Computed properties of RhMoAl2 (P4/mmm)

This crystal was derived from RhCoAl2 (P4/mmm; itself made from RhAl by substitution) by replacing Co by Mo.

Method
PBE: plane-wave DFT (VASP), gave the structure
PET-OMat-S: machine-learned potential, relaxed for itself
LAK: meta-GGA DFT (VASP), at the PBE geometry

Computing times, on virtual CPUs of a shared server
Method | k-points | One run
PBE (VASP) | 10×10×14 | 50 s on 1 CPU
LAK (VASP) | 10×10×14 | 4.1 min on 1 CPU
PET-OMat-S | n/a | under 1 s on 1 CPU
One run is the wall time to compute the 4-atom cell from scratch, at fixed geometry with those k-points, plus any analysis of its bands, orbitals and charges, which differs between methods.

A machine-learned potential finds that this structure, once disturbed, distorts and gains at least 23 meV per atom. The density of states is a broadened average over interpolated bands, and can be 20% or more from the value at the Fermi level itself. The Fermi velocity is from interpolated bands, which at times puts it 10 to 20% too low.

Structure
The crystal is tetragonal (P4/mmm). Its primitive cell in POSCAR format:
RhMoAl2
1.0
4.4534 0 0
0 0 4.4534
0 -2.9108 0
Al Mo Rh
2 1 1
Direct
0 0.5 0
0.5 0 0
0 0 0.5
0.5 0.5 0.5

Stability
At 0 K, PBE finds no imaginary vibration at the zone centre, though PET-OMat-S finds it unstable, with imaginary vibration in a supercell of 64 atoms (down to 142i cm⁻¹).

Properties
Property | Method and value
Formation energy (eV/atom) | PBE gives −0.498, PET-OMat-S gives −0.484
Volume per atom (Å³) | PBE gives 14.43, PET-OMat-S gives 14.47
Bulk modulus (GPa) | PET-OMat-S gives 170
Density of states at E_F (states/eV per atom) | PBE gives 0.61, LAK gives 0.54
Highest phonon at Γ (cm⁻¹) | PBE gives 380, PET-OMat-S gives 376
Mean Fermi velocity (10⁵ m/s) | PBE gives 5.4, LAK gives 6.1

It has no band gap in PBE, and the states at the Fermi level are mainly Mo d and Rh d.